Relaxed structures: Cu2ZnSiTe4

In Cu2ZnSiTe4, every Zn atom was replaced by Mg or Cd. Each began in the structure of Cu2ZnSiTe4, and the atoms and the lattice relaxed within its symmetry.

Cu2ZnSiTe4 (I-42m), relaxed in SCAN (VASP):
{"group": "I-42m", "cell": {"a": 5.944, "c": 11.826}, "sites": [["Cu", "4d", 0, 0.5, 0.25], ["Si", "2b", 0, 0, 0.5], ["Te", "8i", 0.2424, 0.2424, 0.6306], ["Zn", "2a", 0, 0, 0]]}

Cu2MgSiTe4 (I-42m), relaxed in SCAN (VASP):
{"group": "I-42m", "cell": {"a": 6.109, "c": 11.734}, "sites": [["Cu", "4d", 0, 0.5, 0.25], ["Mg", "2a", 0, 0, 0], ["Si", "2b", 0, 0, 0.5], ["Te", "8i", 0.2318, 0.2318, 0.6343]]}

Cu2MgSiTe4 (I-42m), relaxed in SCAN+rVV10 (VASP):
{"group": "I-42m", "cell": {"a": 6.094, "c": 11.705}, "sites": [["Cu", "4d", 0, 0.5, 0.25], ["Mg", "2a", 0, 0, 0], ["Si", "2b", 0, 0, 0.5], ["Te", "8i", 0.232, 0.232, 0.6344]]}

Cu2CdSiTe4 (I-42m), relaxed in r2SCAN (our DFT code):
{"group": "I-42m", "cell": {"a": 6.147, "c": 11.856}, "sites": [["Cd", "2a", 0, 0, 0], ["Cu", "4d", 0, 0.5, 0.25], ["Si", "2b", 0, 0, 0.5], ["Te", "8i", 0.2295, 0.2295, 0.6346]]}

Cu2CdSiTe4 (I-42m), relaxed in SCAN (VASP):
{"group": "I-42m", "cell": {"a": 6.116, "c": 11.772}, "sites": [["Cd", "2a", 0, 0, 0], ["Cu", "4d", 0, 0.5, 0.25], ["Si", "2b", 0, 0, 0.5], ["Te", "8i", 0.2299, 0.2299, 0.6357]]}

Cu2CdSiTe4 (I-42m), relaxed in SCAN+rVV10 (VASP):
{"group": "I-42m", "cell": {"a": 6.098, "c": 11.741}, "sites": [["Cd", "2a", 0, 0, 0], ["Cu", "4d", 0, 0.5, 0.25], ["Si", "2b", 0, 0, 0.5], ["Te", "8i", 0.2302, 0.2302, 0.6359]]}

Cu2CdSiTe4 (I-42m), held on the lattice of Cu2ZnSiTe4, relaxed in r2SCAN (our DFT code):
{"group": "I-42m", "cell": {"a": 5.978, "c": 11.901}, "sites": [["Cd", "2a", 0, 0, 0], ["Cu", "4d", 0, 0.5, 0.25], ["Si", "2b", 0, 0, 0.5], ["Te", "8i", 0.2306, 0.2306, 0.6344]]}

Cu2CdSiTe4 (I-42m), held on the lattice of Cu2ZnSiTe4, relaxed in PBEsol (our DFT code):
{"group": "I-42m", "cell": {"a": 5.94, "c": 11.776}, "sites": [["Cd", "2a", 0, 0, 0], ["Cu", "4d", 0, 0.5, 0.25], ["Si", "2b", 0, 0, 0.5], ["Te", "8i", 0.2319, 0.2319, 0.6356]]}

Cu2CdSiTe4 (I-42m), held on the lattice of Cu2ZnSiTe4, relaxed in SCAN (VASP):
{"group": "I-42m", "cell": {"a": 5.944, "c": 11.826}, "sites": [["Cd", "2a", 0, 0, 0], ["Cu", "4d", 0, 0.5, 0.25], ["Si", "2b", 0, 0, 0.5], ["Te", "8i", 0.2311, 0.2311, 0.6357]]}

Cu2CdSiTe4 (I-42m), held on the lattice of Cu2ZnSiTe4, relaxed in SCAN+rVV10 (VASP):
{"group": "I-42m", "cell": {"a": 5.927, "c": 11.795}, "sites": [["Cd", "2a", 0, 0, 0], ["Cu", "4d", 0, 0.5, 0.25], ["Si", "2b", 0, 0, 0.5], ["Te", "8i", 0.2313, 0.2313, 0.6358]]}
